Relaxed structures: SrHOBr

In SrHOBr, every Sr atom was replaced by Ca, Ba or Pb. Each began in the structure of SrHOBr, and the atoms and the lattice relaxed within its symmetry.

SrHOBr (P63mc), relaxed in PBEsol (VASP):
{"group": "P6_3mc", "cell": {"a": 4.149, "c": 10.495}, "sites": [["Br", "2b", "1/3", "2/3", 0.3057], ["H", "2a", 0, 0, 0.1548], ["O", "2a", 0, 0, 0.0612], ["Sr", "2b", "1/3", "2/3", 0.0001]]}

SrHOBr (P63mc), relaxed in optB88-vdW (SIESTA):
{"group": "P6_3mc", "cell": {"a": 4.187, "c": 10.624}, "sites": [["Br", "2b", "1/3", "2/3", 0.3057], ["H", "2a", 0, 0, 0.1546], ["O", "2a", 0, 0, 0.0612], ["Sr", "2b", "1/3", "2/3", 0.0002]]}

CaHOBr (P63mc), relaxed in r2SCAN (VASP):
{"group": "P6_3mc", "cell": {"a": 3.935, "c": 10.368}, "sites": [["Br", "2b", "1/3", "2/3", 0.3089], ["Ca", "2b", "1/3", "2/3", 0.9995], ["H", "2a", 0, 0, 0.1535], ["O", "2a", 0, 0, 0.0598]]}

CaHOBr (P63mc), relaxed in PBEsol (VASP):
{"group": "P6_3mc", "cell": {"a": 3.888, "c": 10.294}, "sites": [["Br", "2b", "1/3", "2/3", 0.3076], ["Ca", "2b", "1/3", "2/3", 0.999], ["H", "2a", 0, 0, 0.1554], ["O", "2a", 0, 0, 0.0597]]}

CaHOBr (P63mc), relaxed in optB88-vdW (SIESTA):
{"group": "P6_3mc", "cell": {"a": 3.923, "c": 10.396}, "sites": [["Br", "2b", "1/3", "2/3", 0.3078], ["Ca", "2b", "1/3", "2/3", 0.9995], ["H", "2a", 0, 0, 0.155], ["O", "2a", 0, 0, 0.0595]]}

BaHOBr (P63mc), relaxed in r2SCAN (VASP):
{"group": "P6_3mc", "cell": {"a": 4.471, "c": 10.955}, "sites": [["Ba", "2b", "1/3", "2/3", 0.002], ["Br", "2b", "1/3", "2/3", 0.3064], ["H", "2a", 0, 0, 0.151], ["O", "2a", 0, 0, 0.0624]]}

BaHOBr (P63mc), relaxed in PBEsol (VASP):
{"group": "P6_3mc", "cell": {"a": 4.412, "c": 10.817}, "sites": [["Ba", "2b", "1/3", "2/3", 0.0011], ["Br", "2b", "1/3", "2/3", 0.3053], ["H", "2a", 0, 0, 0.1531], ["O", "2a", 0, 0, 0.0622]]}

BaHOBr (P63mc), relaxed in optB88-vdW (SIESTA):
{"group": "P6_3mc", "cell": {"a": 4.456, "c": 10.97}, "sites": [["Ba", "2b", "1/3", "2/3", 0.0007], ["Br", "2b", "1/3", "2/3", 0.3049], ["H", "2a", 0, 0, 0.1533], ["O", "2a", 0, 0, 0.0628]]}

PbHOBr (P63mc), relaxed in r2SCAN (VASP):
{"group": "P6_3mc", "cell": {"a": 4.206, "c": 10.56}, "sites": [["Br", "2b", "1/3", "2/3", 0.3014], ["H", "2a", 0, 0, 0.1554], ["O", "2a", 0, 0, 0.0632], ["Pb", "2b", "1/3", "2/3", 0.0019]]}

PbHOBr (P63mc), relaxed in PBEsol (VASP):
{"group": "P6_3mc", "cell": {"a": 4.166, "c": 10.438}, "sites": [["Br", "2b", "1/3", "2/3", 0.3001], ["H", "2a", 0, 0, 0.1578], ["O", "2a", 0, 0, 0.0633], ["Pb", "2b", "1/3", "2/3", 0.0005]]}

PbHOBr (P63mc), relaxed in optB88-vdW (SIESTA):
{"group": "P6_3mc", "cell": {"a": 4.236, "c": 10.631}, "sites": [["Br", "2b", "1/3", "2/3", 0.3015], ["H", "2a", 0, 0, 0.1574], ["O", "2a", 0, 0, 0.0637], ["Pb", "2b", "1/3", "2/3", 0.9993]]}

BaHOBr (P63mc), held on the lattice of SrHOBr, relaxed in r2SCAN (VASP):
{"group": "P6_3mc", "cell": {"a": 4.196, "c": 10.586}, "sites": [["Ba", "2b", "1/3", "2/3", 0.9952], ["Br", "2b", "1/3", "2/3", 0.2957], ["H", "2a", 0, 0, 0.1612], ["O", "2a", 0, 0, 0.0697]]}

BaHOBr (P63mc), held on the lattice of SrHOBr, relaxed in PBEsol (VASP):
{"group": "P6_3mc", "cell": {"a": 4.15, "c": 10.495}, "sites": [["Ba", "2b", "1/3", "2/3", 0.9944], ["Br", "2b", "1/3", "2/3", 0.2946], ["H", "2a", 0, 0, 0.1632], ["O", "2a", 0, 0, 0.0696]]}

BaHOBr (P63mc), held on the lattice of SrHOBr, relaxed in optB88-vdW (SIESTA):
{"group": "P6_3mc", "cell": {"a": 4.187, "c": 10.625}, "sites": [["Ba", "2b", "1/3", "2/3", 0.9939], ["Br", "2b", "1/3", "2/3", 0.294], ["H", "2a", 0, 0, 0.1635], ["O", "2a", 0, 0, 0.0704]]}
